Relaxed structures from a DFT study of interstitial B in Si2CN4 (Aea2)

They can include metastable forms and reference structures, such as a clean host or a free molecule. Learned potentials proposed many of the starting structures, and made any amorphous part.

A periodic cell (BC24N96Si48, atomic moments summing to 0.6 μB), relaxed in r2SCAN:
169
Lattice="0 -13.9259 0 0 0 -14.5487 10.9346 -6.963 -7.2743" pbc="T T T"
N 10.193 -16.932 -21.048
Si 7.639 -18.113 -19.372
Si 10.351 -16.716 -19.356
Si 8.759 -9.813 -19.404
N 8.404 -8.181 -19.217
C 8.204 -6.993 -19.175
N 7.996 -5.81 -19.073
N 10.7 -15.111 -18.967
C 10.93 -13.931 -18.995
N 10.278 -10.158 -18.659
N 8.848 -17.134 -18.625
N 7.529 -10.755 -18.646
Si 8.695 -16.767 -16.952
Si 7.691 -11.115 -16.968
Si 4.952 -9.792 -16.985
Si 10.425 -9.789 -16.977
Si 5.947 -4.132 -16.954
N 8.318 -15.14 -16.684
C 8.18 -13.943 -16.72
N 8.04 -12.745 -16.696
N 10.783 -8.163 -16.723
N 5.285 -8.15 -16.749
C 5.415 -6.95 -16.739
N 5.54 -5.751 -16.672
N 7.476 -17.735 -16.211
N 10.219 -17.123 -16.214
N 6.186 -10.724 -16.221
N 3.468 -10.226 -16.218
N 8.915 -10.155 -16.222
N 4.764 -3.103 -16.216
Si 0.521 -10.84 -14.555
Si 3.311 -9.72 -14.571
Si 2.279 -4.114 -14.555
Si 7.63 -18.091 -14.54
Si 10.379 -16.763 -14.539
Si 4.934 -16.69 -14.535
N 0.284 -12.49 -14.534
Si 6.008 -11.078 -14.546
Si 8.753 -9.793 -14.545
N 3.021 -8.067 -14.479
N 0.085 -1.536 -14.547
C 2.929 -6.871 -14.437
N 2.872 -5.67 -14.351
N 10.742 -15.132 -14.28
C 5.479 -13.889 -14.301
C 10.92 -13.94 -14.316
N 5.588 -12.69 -14.287
N 8.374 -8.17 -14.283
C 8.178 -6.98 -14.303
N 7.98 -5.793 -14.263
N 5.371 -15.088 -14.25
N 6.123 -17.702 -13.788
N 8.862 -17.134 -13.8
N 7.531 -10.758 -13.798
N 2.028 -10.504 -13.763
N 10.267 -10.152 -13.796
N 4.803 -10.096 -13.792
N 0.723 -3.995 -13.778
N 3.402 -3.059 -13.78
Si 8.695 -16.767 -12.131
Si 7.667 -11.122 -12.122
Si 2.184 -11.025 -12.143
Si 4.938 -9.763 -12.108
Si 10.421 -9.809 -12.117
Si 0.579 -4.195 -12.072
Si 5.968 -4.134 -12.112
Si 3.269 -2.74 -12.093
N 2.592 -12.661 -11.984
N 8.258 -15.149 -11.907
C 2.728 -13.856 -11.913
C 8.152 -13.949 -11.901
C 10.915 -6.985 -11.869
C 5.437 -6.944 -11.861
N 2.87 -15.052 -11.79
N 8.042 -12.748 -11.842
N 10.817 -8.188 -11.825
N 5.334 -8.145 -11.819
N 5.54 -5.744 -11.84
N 0.222 -5.786 -11.666
N 7.501 -17.757 -11.372
N 10.225 -17.084 -11.384
N 6.15 -10.751 -11.374
N 0.665 -10.722 -11.373
N 8.893 -10.155 -11.379
N 3.42 -10.109 -11.354
N 2.08 -3.756 -11.359
N 4.789 -3.123 -11.361
Si 7.654 -18.145 -9.699
Si 4.956 -16.741 -9.676
Si 10.312 -16.649 -9.72
Si 0.516 -11.105 -9.702
Si 5.971 -11.106 -9.7
Si 8.751 -9.852 -9.694
Si 3.251 -9.769 -9.68
Si 2.232 -4.13 -9.685
N 10.326 -14.965 -9.513
C 10.907 -13.91 -9.497
N 0.17 -12.738 -9.451
N 7.961 -5.87 -9.473
C 0.008 -0.005 -9.48
N 5.351 -15.127 -9.376
C 5.478 -13.931 -9.438
N 5.608 -12.732 -9.434
N 8.584 -8.201 -9.355
N 2.887 -8.145 -9.393
C 8.268 -7.035 -9.438
C 2.753 -6.948 -9.436
N 2.621 -5.75 -9.417
N 10.206 -10.433 -8.958
N 6.147 -17.755 -8.942
N 8.869 -17.192 -8.934
N 2.024 -10.735 -8.941
N 7.478 -10.739 -8.946
N 4.761 -10.143 -8.935
N 0.707 -3.789 -8.948
N 3.434 -3.154 -8.938
Si 8.663 -16.765 -7.274
Si 2.179 -11.113 -7.268
Si 7.636 -11.147 -7.284
Si 10.406 -10.123 -7.299
Si 4.918 -9.797 -7.259
Si 0.549 -4.159 -7.275
Si 5.982 -4.173 -7.262
Si 3.272 -2.813 -7.263
N 8.115 -15.173 -7.096
C 8.079 -13.97 -7.098
N 2.885 -15.123 -6.981
C 2.717 -13.93 -7.025
N 8.033 -12.765 -7.047
N 2.546 -12.738 -7.01
N 5.297 -8.179 -6.975
C 5.437 -6.982 -7.013
N 0.162 -5.784 -7.019
N 5.573 -5.786 -6.988
N 7.5 -17.777 -6.503
N 0.669 -10.756 -6.507
N 6.145 -10.765 -6.519
N 3.403 -10.157 -6.513
N 8.9 -10.23 -6.525
N 2.063 -3.801 -6.527
N 4.785 -3.178 -6.515
Si 2.236 -4.162 -4.855
Si 4.932 -16.741 -4.84
Si 0.505 -11.126 -4.832
Si 6.008 -11.118 -4.841
Si 3.249 -9.815 -4.833
N 5.326 -15.125 -4.567
C 5.484 -13.932 -4.593
N 0.073 -12.744 -4.574
N 5.659 -12.74 -4.569
C 2.747 -6.99 -4.606
N 2.656 -5.787 -4.62
N 2.836 -8.195 -4.536
N 6.124 -17.731 -4.086
N 2.047 -10.823 -4.086
N 4.782 -10.153 -4.107
N 0.703 -3.841 -4.115
N 3.409 -3.146 -4.096
C 2.802 -13.775 -2.461
Si 2.13 -11.056 -2.382
Si 0.619 -4.226 -2.447
Si 3.256 -2.689 -2.432
N 2.855 -14.986 -2.154
N 0.55 -5.888 -2.156
N 2.063 -12.776 -1.896
N 0.729 -10.367 -1.665
N 2.049 -3.672 -1.659
B 1.087 -13.163 -0.84
C 0.711 -0.686 -0.499

A periodic cell (BC24N96Si48, charge +2, atomic moments summing to 0.5 μB), relaxed in r2SCAN:
169
Lattice="0 -13.9259 0 0 0 -14.5487 10.9346 -6.963 -7.2743" pbc="T T T"
N 10.881 -8.173 -21.653
C 10.922 -7.002 -21.552
N 10.814 -19.677 -21.393
N 10.087 -17.444 -20.993
N 8.628 -5.516 -19.82
C 8.566 -6.748 -19.494
Si 7.672 -17.847 -19.447
Si 10.426 -16.738 -19.353
N 10.9 -15.141 -19.436
Si 8.765 -9.696 -19.418
N 8.544 -7.918 -19.281
N 7.504 -10.561 -18.659
N 10.26 -10.085 -18.667
N 8.889 -16.983 -18.615
Si 7.686 -11.024 -16.996
Si 4.924 -9.795 -16.982
Si 10.427 -9.755 -16.968
Si 6.024 -4.157 -16.97
Si 8.735 -16.66 -16.917
N 8.104 -12.653 -16.857
C 8.232 -13.846 -16.768
C 10.932 -20.863 -16.723
N 5.258 -8.161 -16.722
N 10.835 -8.138 -16.721
C 5.487 -6.979 -16.75
N 5.729 -5.796 -16.729
N 8.367 -15.041 -16.639
N 7.53 -17.679 -16.231
N 10.264 -17.041 -16.217
N 6.166 -10.732 -16.238
N 3.415 -10.181 -16.226
N 8.897 -10.071 -16.233
N 4.79 -3.205 -16.24
Si 7.683 -18.057 -14.551
Si 4.94 -16.757 -14.561
Si 0.601 -11.135 -14.589
Si 6.014 -11.119 -14.565
Si 3.281 -9.804 -14.556
Si 2.22 -4.185 -14.565
Si 10.422 -16.725 -14.527
Si 8.733 -9.756 -14.543
N 5.282 -15.129 -14.296
C 5.47 -13.939 -14.341
N 5.651 -12.747 -14.331
N 2.854 -8.203 -14.275
C 2.718 -7.006 -14.314
C 8.212 -6.946 -14.305
N 2.567 -5.811 -14.29
N 8.074 -5.75 -14.31
N 10.82 -15.121 -14.214
N 8.352 -8.142 -14.244
N 6.161 -17.717 -13.813
N 8.894 -17.083 -13.805
N 2.037 -10.78 -13.792
N 7.52 -10.747 -13.812
N 4.781 -10.167 -13.805
N 10.25 -10.128 -13.813
N 0.696 -3.813 -13.808
N 3.424 -3.209 -13.815
Si 8.732 -16.738 -12.129
Si 2.203 -11.138 -12.097
Si 7.673 -11.112 -12.135
Si 4.938 -9.792 -12.13
Si 10.414 -9.793 -12.135
Si 5.999 -4.155 -12.138
Si 0.526 -4.149 -12.124
Si 3.264 -2.854 -12.139
C 0.03 -6.973 -12.03
N 2.859 -15.158 -11.878
C 2.697 -13.967 -11.901
C 8.219 -13.925 -11.878
N 2.506 -12.774 -11.882
N 8.051 -12.732 -11.87
N 5.278 -8.163 -11.868
C 5.458 -6.971 -11.899
N 0.099 -5.781 -11.883
N 5.634 -5.779 -11.87
N 8.391 -15.117 -11.82
N 10.806 -8.183 -11.832
N 7.511 -17.709 -11.389
N 10.248 -17.132 -11.389
N 0.68 -10.76 -11.355
N 6.16 -10.75 -11.381
N 3.421 -10.172 -11.38
N 8.892 -10.137 -11.39
N 2.044 -3.824 -11.387
N 4.778 -3.187 -11.389
Si 7.665 -18.068 -9.72
Si 4.931 -16.733 -9.719
Si 10.407 -16.746 -9.735
Si 0.524 -11.092 -9.663
Si 6 -11.098 -9.703
Si 3.264 -9.785 -9.706
Si 8.744 -9.77 -9.723
Si 2.207 -4.158 -9.703
C 5.481 -13.917 -9.46
N 2.848 -8.169 -9.473
C 2.723 -6.971 -9.47
C 8.257 -6.945 -9.472
N 8.099 -5.75 -9.451
N 10.891 -15.164 -9.441
N 5.325 -15.114 -9.443
N 0.079 -12.698 -9.412
N 5.646 -12.723 -9.41
N 8.444 -8.136 -9.406
N 2.592 -5.773 -9.409
N 6.147 -17.719 -8.968
N 8.876 -17.051 -8.981
N 2.055 -10.764 -8.952
N 7.517 -10.714 -8.959
N 10.261 -10.176 -8.976
N 4.783 -10.118 -8.958
N 0.683 -3.795 -8.968
N 3.414 -3.164 -8.971
Si 8.701 -16.627 -7.345
Si 2.218 -11.109 -7.273
Si 7.67 -11.044 -7.288
Si 10.428 -9.861 -7.319
Si 4.931 -9.731 -7.288
Si 0.52 -4.147 -7.286
Si 5.986 -4.096 -7.288
Si 3.238 -2.812 -7.295
N 8.768 -14.982 -7.053
N 2.888 -15.115 -7.013
C 2.748 -13.919 -7.033
C 8.409 -13.822 -7.049
N 2.614 -12.721 -6.987
N 8.097 -12.663 -6.984
N 5.29 -8.088 -7.046
C 0.009 -6.961 -7.011
C 5.566 -6.915 -7.017
N 0.134 -5.763 -7.018
N 5.879 -5.747 -6.919
N 7.415 -17.387 -6.522
N 0.694 -10.767 -6.532
N 6.165 -10.692 -6.535
N 3.424 -10.114 -6.534
N 8.902 -10.043 -6.546
N 2.035 -3.787 -6.544
N 4.736 -3.2 -6.534
B 9.548 -18.96 -6.404
Si 4.931 -16.738 -4.87
Si 0.532 -11.139 -4.863
Si 6.016 -11.074 -4.864
Si 3.256 -9.786 -4.852
Si 2.215 -4.159 -4.876
N 5.377 -15.121 -4.616
C 5.567 -13.925 -4.639
N 0.168 -12.756 -4.577
N 5.785 -12.736 -4.61
N 2.885 -8.171 -4.55
C 2.748 -6.974 -4.613
N 2.619 -5.775 -4.61
C 0.019 -0.025 -4.604
N 6.171 -17.756 -4.12
N 2.049 -10.781 -4.105
N 4.766 -10.169 -4.104
N 0.696 -3.816 -4.122
N 3.429 -3.179 -4.114
Si 0.548 -4.183 -2.456
Si 2.208 -11.146 -2.44
Si 3.274 -2.847 -2.436
N 2.902 -15.144 -2.168
C 2.709 -13.957 -2.161
C 0.054 -6.999 -2.203
N 0.16 -5.8 -2.163
N 2.489 -12.77 -2.067
N 0.667 -10.79 -1.682
N 2.053 -3.816 -1.689

A periodic cell (BC24N96Si48, charge +3), relaxed in r2SCAN:
169
Lattice="0 -13.9259 0 0 0 -14.5487 10.9346 -6.963 -7.2743" pbc="T T T"
N 10.844 -8.088 -21.52
N 10.224 -17.032 -21.049
Si 7.706 -18.137 -19.405
Si 10.393 -16.734 -19.36
Si 8.774 -9.815 -19.387
N 8.117 -5.818 -19.159
N 8.394 -8.208 -19.054
C 8.255 -7.015 -19.14
N 10.744 -15.122 -19.027
N 7.558 -10.814 -18.658
N 10.29 -10.197 -18.655
N 8.876 -17.135 -18.63
Si 7.709 -11.184 -16.979
Si 4.981 -9.9 -16.985
Si 10.451 -9.872 -16.976
Si 6.029 -4.277 -16.981
Si 8.74 -16.805 -16.95
N 5.403 -8.282 -16.816
C 5.559 -7.091 -16.78
C 8.285 -13.988 -16.7
N 8.138 -12.792 -16.723
N 5.721 -5.9 -16.699
N 8.447 -15.18 -16.611
N 4.671 -3.401 -16.318
N 7.489 -17.744 -16.206
N 10.254 -17.245 -16.22
N 6.183 -10.864 -16.22
N 3.447 -10.157 -16.229
N 8.911 -10.171 -16.244
N 5.261 -15.136 -14.682
Si 10.409 -16.891 -14.559
Si 4.903 -16.783 -14.649
Si 8.763 -9.808 -14.581
Si 2.256 -4.124 -14.562
Si 7.634 -18.114 -14.531
C 5.492 -13.972 -14.46
Si 6.029 -11.173 -14.53
Si 0.507 -11.017 -14.53
Si 3.307 -9.773 -14.547
C 2.801 -6.946 -14.378
N 2.597 -5.758 -14.406
N 10.883 -15.295 -14.261
C 0.015 -13.848 -14.312
N 0.121 -12.65 -14.337
N 3.008 -8.13 -14.314
C 8.251 -7.002 -14.275
N 7.946 -5.839 -14.276
N 5.723 -12.81 -14.215
N 8.591 -8.165 -14.197
N 6.133 -17.671 -13.801
N 8.899 -17.196 -13.791
N 2.04 -10.685 -13.805
N 7.547 -10.744 -13.801
N 10.297 -10.254 -13.844
N 4.804 -10.19 -13.796
N 0.737 -3.757 -13.836
N 3.443 -3.161 -13.798
Si 10.387 -9.798 -12.231
Si 0.583 -4.166 -12.154
Si 8.707 -16.72 -12.149
Si 2.215 -11.085 -12.139
Si 7.698 -11.087 -12.124
Si 4.954 -9.761 -12.128
Si 5.964 -4.099 -12.108
Si 3.272 -2.786 -12.119
N 8.366 -15.078 -11.988
N 0.267 -5.803 -11.95
N 2.863 -15.101 -11.884
C 2.728 -13.904 -11.927
C 8.238 -13.882 -11.922
N 2.591 -12.709 -11.91
N 5.309 -8.123 -11.905
C 0.034 -6.982 -11.88
C 5.448 -6.924 -11.906
N 5.59 -5.726 -11.852
N 8.128 -12.685 -11.804
N 7.49 -17.654 -11.366
N 10.231 -17.064 -11.369
N 0.695 -10.761 -11.375
N 6.202 -10.696 -11.371
N 3.44 -10.138 -11.365
N 8.963 -10.097 -11.392
N 2.08 -3.788 -11.367
N 4.77 -3.116 -11.326
Si 7.647 -17.99 -9.685
Si 10.364 -16.63 -9.692
Si 0.544 -11.216 -9.728
Si 6.059 -11.063 -9.701
Si 3.267 -9.825 -9.682
Si 8.797 -9.691 -9.707
Si 2.239 -4.202 -9.703
Si 4.908 -16.676 -9.646
C 10.905 -13.785 -9.65
N 10.716 -14.968 -9.534
N 0.195 -12.85 -9.493
N 8.498 -8.047 -9.55
C 8.257 -6.865 -9.493
C 0.088 -0.124 -9.47
C 5.487 -13.876 -9.409
N 5.75 -12.701 -9.425
N 2.805 -8.219 -9.368
C 2.77 -7.012 -9.439
N 2.736 -5.801 -9.439
N 8.045 -5.684 -9.401
N 0.005 -1.325 -9.365
N 5.214 -15.051 -9.316
N 7.577 -10.649 -8.966
N 10.34 -10.024 -8.966
N 0.696 -3.954 -8.958
N 6.124 -17.67 -8.921
N 8.859 -16.999 -8.94
N 2.08 -10.901 -8.942
N 4.8 -10.145 -8.945
N 3.365 -3.12 -8.87
Si 2.191 -11.272 -7.28
Si 7.743 -11.068 -7.302
Si 4.942 -9.845 -7.264
Si 10.462 -9.702 -7.254
Si 0.521 -4.351 -7.309
Si 6.014 -4.202 -7.268
Si 8.699 -16.694 -7.242
Si 3.256 -2.999 -7.176
N 8.161 -12.69 -7.104
C 8.211 -13.892 -7.042
C 0.016 -7.133 -7.002
C 5.389 -7.017 -7.01
N 5.621 -5.831 -7.035
N 8.259 -15.094 -6.925
N 2.437 -13.061 -6.943
N 5.13 -8.196 -6.922
N 0.096 -5.927 -6.931
C 2.535 -14.183 -6.578
N 7.516 -17.737 -6.52
N 0.687 -10.925 -6.509
N 6.216 -10.756 -6.542
N 3.455 -10.408 -6.514
N 8.944 -10.098 -6.534
N 2.083 -4.083 -6.529
N 4.777 -3.248 -6.463
N 2.617 -15.404 -6.17
Si 6.074 -11.192 -4.884
Si 3.297 -10.009 -4.853
Si 2.277 -4.461 -4.879
Si 5.004 -16.814 -4.793
Si 0.487 -11.084 -4.814
C 0.045 -13.938 -4.666
N 5.741 -12.848 -4.718
N 2.897 -8.357 -4.658
N 0.247 -1.255 -4.731
C 5.53 -14.024 -4.621
N 5.288 -15.204 -4.48
N 0.019 -12.769 -4.523
C 2.727 -7.187 -4.55
N 2.552 -5.989 -4.37
Si 2.016 -1.923 -4.405
N 6.16 -17.844 -4.104
N 2.02 -10.88 -4.074
N 4.793 -10.327 -4.099
N 0.917 -3.503 -4.15
N 3.37 -3.266 -4.052
N 2.484 -14.809 -3.207
C 2.429 -13.739 -2.627
N 0.16 -5.628 -2.489
Si 2.159 -11.05 -2.357
Si 0.608 -4.021 -2.426
B 3.398 -3.465 -2.437
N 2.443 -12.714 -2.002
N 0.663 -10.603 -1.656
N 2.169 -3.743 -1.738

A periodic cell (BC12N48Si24, charge +3), relaxed in r2SCAN:
85
Lattice="10.9346 0 0 5.4673 -6.963 -7.2743 5.4673 6.963 -7.2743" pbc="T T T"
C 10.927 0.048 -14.302
C 16.422 -0.008 -14.293
C 13.554 -0.017 -11.871
C 19.139 0.029 -11.873
N 13.418 1.173 -11.94
N 19.082 1.229 -11.86
N 19.205 -1.174 -11.816
N 13.662 -1.225 -11.745
Si 13.129 -4.163 -9.763
Si 7.68 -4.166 -9.698
Si 15.873 -2.871 -9.718
Si 10.397 -2.792 -9.678
Si 16.941 2.735 -9.67
Si 11.448 2.834 -9.71
Si 14.226 4.044 -9.729
Si 8.706 4.135 -9.662
C 10.973 -0.002 -9.473
N 11.089 1.197 -9.488
N 10.865 -1.207 -9.399
N 16.114 -1.238 -9.421
C 16.322 -0.051 -9.429
N 16.515 1.139 -9.361
N 11.625 -3.873 -9.008
N 17.093 -3.811 -8.958
N 14.359 -3.339 -8.967
N 12.971 3.196 -8.957
N 10.25 3.816 -8.956
N 15.729 3.782 -8.97
N 8.873 -3.124 -8.941
N 7.557 3.027 -8.894
Si 11.466 -4.16 -7.28
Si 5.992 -4.111 -7.276
Si 8.754 -2.791 -7.269
Si 14.164 -2.831 -7.304
Si 13.137 2.799 -7.278
Si 10.44 4.161 -7.285
Si 15.818 4.213 -7.316
N 13.754 -1.209 -7.183
Si 7.657 2.878 -7.196
C 13.661 -0.008 -7.129
N 11.091 -5.775 -7.039
N 5.651 -5.728 -6.956
N 13.581 1.192 -7.021
N 16.197 5.82 -7.042
N 8.443 -1.04 -6.94
N 10.829 5.759 -6.941
N 6.097 3.218 -6.561
N 8.89 3.855 -6.551
N 12.97 -3.793 -6.527
N 7.497 -3.681 -6.525
N 10.263 -3.157 -6.537
N 15.691 -3.133 -6.541
C 8.267 0.054 -6.526
N 11.608 3.13 -6.54
N 14.328 3.821 -6.534
N 8.078 1.245 -6.085
Si 7.646 -4.133 -4.875
Si 4.884 -2.826 -4.861
Si 11.466 2.777 -4.863
Si 5.838 2.956 -4.919
Si 8.773 4.233 -4.893
Si 14.109 4.197 -4.863
Si 13.142 -4.146 -4.845
Si 10.44 -2.853 -4.839
C 5.539 0.046 -4.652
N 10.785 -1.229 -4.555
N 5.205 -1.083 -4.645
C 10.975 -0.039 -4.593
N 6.016 1.217 -4.603
N 11.113 1.158 -4.562
B 7.6 1.505 -4.59
N 7.497 3.074 -4.264
N 11.629 -3.843 -4.071
N 6.152 -3.701 -4.105
N 8.9 -3.22 -4.122
N 3.392 -3.127 -4.087
N 12.967 3.162 -4.102
N 4.707 3.832 -4.088
N 10.222 3.753 -4.123
N 8.127 1.12 -3.169
C 8.283 -0.066 -2.723
N 8.411 -1.169 -2.343
N 2.664 1.182 -2.168
N 2.753 -1.236 -2.069
C 2.704 -0.027 -2.145

A periodic cell (BC12N48Si24, charge +3), relaxed in r2SCAN:
85
Lattice="10.9346 0 0 5.4673 -6.963 -7.2743 5.4673 6.963 -7.2743" pbc="T T T"
C 10.971 0.063 -14.385
C 16.394 0.015 -14.312
N 13.505 1.279 -12.266
C 13.645 0.094 -12.069
N 19.363 -1.206 -11.798
N 13.789 -1.086 -11.846
C 19.167 -0.017 -11.834
N 18.977 1.178 -11.792
N 15.757 -3.013 -11.297
Si 7.629 -4.219 -9.672
Si 13.137 -4.167 -9.704
Si 10.406 -2.875 -9.7
Si 11.47 2.759 -9.687
Si 16.93 2.814 -9.692
Si 8.767 4.122 -9.715
Si 14.172 4.131 -9.695
Si 15.87 -2.883 -9.591
N 11.125 1.121 -9.559
C 10.927 -0.065 -9.501
N 10.713 -1.249 -9.382
N 16.663 1.046 -9.358
N 8.877 -3.242 -8.959
N 14.307 -3.127 -8.955
C 16.557 -0.078 -9.001
N 7.518 3.171 -8.962
N 17.059 -3.872 -8.856
N 11.617 -3.841 -8.948
N 12.976 3.137 -8.945
N 10.246 3.711 -8.94
N 15.692 3.721 -8.945
N 16.468 -1.301 -8.613
B 5.904 -4.334 -7.407
Si 11.439 -4.171 -7.269
Si 8.758 -2.82 -7.336
Si 14.136 -2.821 -7.286
Si 13.13 2.808 -7.254
Si 7.71 2.947 -7.271
Si 10.444 4.16 -7.281
Si 15.857 4.194 -7.282
N 5.699 -5.711 -7.061
N 7.919 -1.202 -7.147
C 8.093 0.055 -7.136
N 8.114 1.229 -7.05
N 10.863 5.778 -7.099
N 16.253 5.824 -7.088
Si 6.222 -1.976 -6.983
C 13.665 -0.022 -6.969
N 13.488 1.166 -6.995
N 10.982 -5.745 -6.919
N 13.88 -1.215 -6.876
N 15.809 -3.22 -6.678
N 7.284 -3.482 -6.592
N 12.974 -3.825 -6.524
N 10.221 -3.117 -6.531
N 6.176 3.196 -6.54
N 11.621 3.18 -6.489
N 14.359 3.78 -6.514
N 8.924 3.851 -6.486
N 5.63 -1.264 -5.403
C 5.709 -0.047 -5.024
Si 7.623 -4.068 -4.919
Si 4.917 -2.945 -4.91
Si 6.042 2.869 -4.865
Si 13.106 -4.192 -4.849
Si 10.385 -2.776 -4.828
Si 11.441 2.856 -4.806
Si 14.19 4.12 -4.832
Si 8.748 4.256 -4.804
N 5.789 1.094 -4.741
N 10.779 -1.153 -4.583
C 10.868 0.055 -4.572
N 10.935 1.261 -4.515
N 3.422 -3.162 -4.153
N 6.142 -3.762 -4.092
N 11.586 -3.819 -4.096
N 8.844 -3.144 -4.124
N 7.539 3.207 -4.104
N 12.965 3.162 -4.062
N 4.772 3.69 -4.092
N 3.021 -1.217 -2.192
C 2.753 -0.043 -2.189
C 8.228 -0.01 -2.178
N 8.106 1.192 -2.189
N 8.347 -1.21 -2.122
N 2.506 1.131 -2.137

A periodic cell (BC12N48Si24, charge +1), relaxed in r2SCAN:
85
Lattice="10.9346 0 0 5.4673 -6.963 -7.2743 5.4673 6.963 -7.2743" pbc="T T T"
C 10.897 0.023 -14.292
C 16.241 0.181 -13.984
B 15.346 -0.602 -13.096
N 14.269 -1.027 -12.219
C 19.126 0.011 -11.869
C 13.66 0.059 -11.896
N 19.185 -1.195 -11.838
N 19.058 1.214 -11.831
N 13.263 1.146 -11.714
Si 7.676 -4.158 -9.684
Si 13.146 -4.093 -9.709
Si 10.399 -2.793 -9.692
Si 15.885 -2.834 -9.698
Si 16.917 2.809 -9.685
Si 11.457 2.858 -9.689
Si 8.7 4.149 -9.671
Si 14.196 4.179 -9.699
N 16.258 -1.194 -9.567
C 10.914 0.035 -9.458
C 16.382 0.003 -9.49
N 11.093 1.229 -9.452
N 10.749 -1.158 -9.418
N 16.479 1.201 -9.384
N 11.636 -3.749 -8.962
N 15.717 3.828 -8.954
N 17.093 -3.786 -8.934
N 8.892 -3.185 -8.94
N 14.368 -3.146 -8.944
N 7.514 3.118 -8.946
N 12.977 3.208 -8.949
N 10.24 3.814 -8.944
N 11.425 -5.925 -7.336
Si 11.519 -4.222 -7.307
Si 5.961 -4.134 -7.258
Si 8.746 -2.895 -7.257
Si 14.188 -2.795 -7.267
Si 7.638 2.733 -7.277
Si 13.173 2.824 -7.281
Si 10.411 4.042 -7.273
Si 15.877 4.17 -7.272
C 13.693 0.018 -7.053
N 5.508 -5.737 -6.986
N 13.77 -1.183 -7.007
C 8.186 -0.087 -7.001
N 7.968 1.1 -7.017
N 13.619 1.221 -7.043
N 5.366 5.782 -6.972
N 8.4 -1.273 -6.923
N 10.651 5.706 -6.778
N 7.505 -3.864 -6.505
N 12.998 -3.788 -6.511
N 10.244 -3.332 -6.523
N 15.717 -3.11 -6.514
N 11.638 3.106 -6.53
N 6.142 3.167 -6.529
N 8.892 3.676 -6.529
N 14.352 3.834 -6.528
Si 10.412 -2.899 -4.871
Si 8.772 4.049 -4.882
Si 7.598 -4.063 -4.82
Si 13.155 -4.14 -4.835
Si 4.899 -2.729 -4.837
Si 11.489 2.741 -4.85
Si 5.975 2.889 -4.843
Si 14.164 4.165 -4.846
N 10.755 -1.261 -4.655
N 5.248 -1.102 -4.576
C 10.944 -0.072 -4.649
C 5.484 0.08 -4.566
N 11.127 1.12 -4.589
N 5.732 1.259 -4.495
N 11.618 -3.844 -4.094
N 6.118 -3.704 -4.082
N 8.895 -3.239 -4.091
N 3.395 -3.115 -4.085
N 12.98 3.146 -4.09
N 7.468 3.369 -4.082
N 10.253 3.725 -4.103
N 4.753 3.844 -4.102
N 8.152 1.252 -2.399
C 8.242 0.051 -2.327
N 8.353 -1.15 -2.239
C 2.698 -0.019 -2.127
N 2.561 1.177 -2.142
N 2.826 -1.216 -2.031

A periodic cell (BC12N48Si24, charge +1), relaxed in r2SCAN:
85
Lattice="10.9346 0 0 5.4673 -6.963 -7.2743 5.4673 6.963 -7.2743" pbc="T T T"
N 14.991 0.056 -14.423
C 10.994 -0.045 -14.313
N 13.734 -1.29 -11.93
C 13.686 -0.086 -11.866
C 19.203 0.102 -11.911
N 19.089 1.306 -11.926
N 19.327 -1.1 -11.839
N 13.655 1.119 -11.761
N 11.654 3.026 -11.376
Si 7.655 -4.209 -9.741
Si 10.388 -2.887 -9.673
Si 15.925 -2.821 -9.695
Si 11.559 2.621 -9.709
Si 16.909 2.819 -9.738
Si 8.793 3.949 -9.689
Si 14.201 4.158 -9.695
Si 13.193 -4.136 -9.63
N 16.547 1.18 -9.556
N 16.432 -1.229 -9.451
C 16.482 -0.024 -9.527
N 11.488 0.955 -9.457
C 10.994 -0.143 -9.413
N 10.508 -1.245 -9.307
N 17.104 -3.885 -8.953
N 10.218 3.382 -8.961
N 11.672 -3.75 -8.907
N 8.924 -3.426 -8.923
N 14.403 -3.097 -8.931
N 7.476 3.164 -8.939
N 12.992 3.194 -8.94
N 15.714 3.774 -8.947
B 9.615 5.802 -7.821
Si 8.704 -2.927 -7.281
Si 14.339 -2.651 -7.266
Si 7.61 2.677 -7.271
Si 13.158 2.932 -7.253
Si 10.29 3.971 -7.346
Si 15.917 4.127 -7.27
Si 6.014 -4.208 -7.25
Si 11.58 -3.882 -7.21
N 8.101 -1.365 -7.165
C 8.035 -0.162 -7.179
N 7.936 1.038 -7.155
N 14.18 -0.983 -7.073
N 5.54 5.711 -7.052
N 5.53 -5.802 -6.977
C 13.808 0.162 -7.014
C 10.483 -6.212 -6.861
N 13.448 1.308 -6.891
N 11.429 -5.508 -6.633
N 7.563 -3.96 -6.513
N 13.058 -3.48 -6.483
N 15.812 -3.143 -6.505
N 10.251 -3.039 -6.523
N 6.122 3.071 -6.501
N 11.652 3.373 -6.514
N 8.86 3.542 -6.465
N 14.382 3.898 -6.52
Si 13.179 -4.033 -4.865
Si 11.476 2.894 -4.874
Si 7.732 -4.248 -4.826
Si 5.042 -2.85 -4.814
Si 10.393 -2.74 -4.83
Si 5.98 2.763 -4.808
Si 8.7 4.043 -4.825
Si 14.223 4.227 -4.836
N 11.135 1.253 -4.715
C 10.919 0.07 -4.642
N 5.519 -1.263 -4.458
N 10.713 -1.112 -4.504
C 5.534 -0.055 -4.52
N 5.541 1.153 -4.495
N 11.651 -3.705 -4.115
N 8.891 -3.176 -4.098
N 3.469 -3.088 -4.09
N 12.996 3.216 -4.104
N 4.792 3.798 -4.086
N 10.243 3.791 -4.088
N 7.506 3.085 -4.046
N 2.473 0.965 -2.398
N 8.386 -1.172 -2.152
C 2.834 -0.134 -2.184
C 8.256 0.025 -2.113
N 8.124 1.222 -2.006
N 3.338 -1.263 -1.82
